WFeIrRh (I-4m2)

The starting structure is a calculated one from the Alexandria database (agm005187141).

We optimised the atoms and lattice with plane-wave r2SCAN in our DFT code, keeping the symmetry. For comparison we relaxed it with the hybrid HSE06 (our DFT code), PBEsol (our DFT code) and the machine-learned potential PET-OMat-S.

Computing times, on virtual CPUs of a shared AMD EPYC server
Method | k-points | One run
r2SCAN (our DFT code) | 12×12×12 | 2 min on 1 CPU
r2SCAN (GPAW) | 12×12×12 | not given
PBEsol (our DFT code) | 12×12×12 | 78 s on 1 CPU
rMGGAC (VASP) | 12×12×12 | not given
r2SCAN (our DFT code, second run) | 12×12×12 | 68 s on 1 CPU
HSE06 (our DFT code) | 10×10×10 | 85 s on 12 CPUs
RPA@PBEsol (VASP) | n/a | not given
PET-OMat-S | n/a | under 1 s on 1 CPU
PBEsol+DMFT (w2dynamics) | 16×16×16 | not given
One run is the wall time to compute the 4-atom cell from scratch, at fixed geometry with those k-points, plus any analysis of its bands, orbitals and charges, which differs between methods. The RPA's time for a cell covers about twenty starts of its program, on the primitive cell and several k-meshes, which count as one run. DMFT's k-points and times are for primitive cells, which can have fewer atoms, and one run covers its bands and all the iterations of its loop.

r2SCAN tends to overstate a metal's moments. The Fermi velocity is from interpolated bands, which at times puts it 10 to 20% too low. HSE06 tends to make a metal's bands too wide and its moments too large, so a GGA is often nearer to measurement. The density of states is a broadened average over interpolated bands, and can be 20% or more from the value at the Fermi level itself. Bulk WFeIrRh was computed with parallel spins. At its relaxed geometry under PBEsol, the lower of two antiparallel starts ends about 40 meV per magnetic atom higher, and no other order was tried. That test may not hold for r2SCAN, which finds much larger moments.

The crystal is tetragonal (I-4m2). Its primitive cell in fractional coordinates:
a, b, c = 4.618, 4.618, 4.618 Å; α, β, γ = 130.46°, 130.46°, 72.67°
Fe 0.5 0.5 0
Rh 0.25 0.75 0.5
W 0 0 0
Ir 0.75 0.25 0.5

At 0 K, r2SCAN finds no imaginary vibration at the zone centre. The RPA's numerical error is about 5 meV per atom in a crystal with a clear gap and 15 in one without (40 in a magnetic metal), or at times three times that, so it doesn't resolve smaller differences. Its formation energies count from magnetic elements whose own energies can be 0.1 to 0.2 eV per atom off. In RPA@PBEsol (VASP), at the r2SCAN geometry and so with some strain energy, this crystal's formation energy from the elements is −0.219 eV/atom.

Property | r2SCAN | HSE06 | PBEsol | PET-OMat-S
Formation energy (eV/atom) | −0.222 | −0.314 | −0.208 | −0.198
Spin moment per atom (μB) | 0.70 | 0.81 | 0.57 | n/a
Volume per atom (Å³) | 13.92 | 13.98 | 13.56 | 14.06
Bulk modulus (GPa) | n/a | n/a | 298 | 205
Density of states at E_F (states/eV per atom) | 0.53 | 0.41 | 0.69 | n/a
Shear modulus (GPa) | n/a | n/a | 159 | 133
Debye temperature from elasticity (K) | n/a | n/a | 433 | 396
Highest phonon at Γ (cm⁻¹) | 244 | 256 | 236 | 224
Mean Fermi velocity (10⁵ m/s) | 5.2 | n/a | 4.3 | n/a

It has no band gap in r2SCAN. It has none in HSE06 either. Dynamical mean-field theory (PBEsol+DMFT in w2dynamics; U = 6.6 eV and J = 0.82 eV on Fe d; U = 4.5 eV and J = 0.67 eV on Rh d) describes the paramagnet at 600 K. Such results depend on U and J. The paramagnet is a bad metal, in which d electrons of Fe scatter too strongly to form quasiparticles, so it has no mass enhancement. It has unscreened d moments of up to 2.0 μB.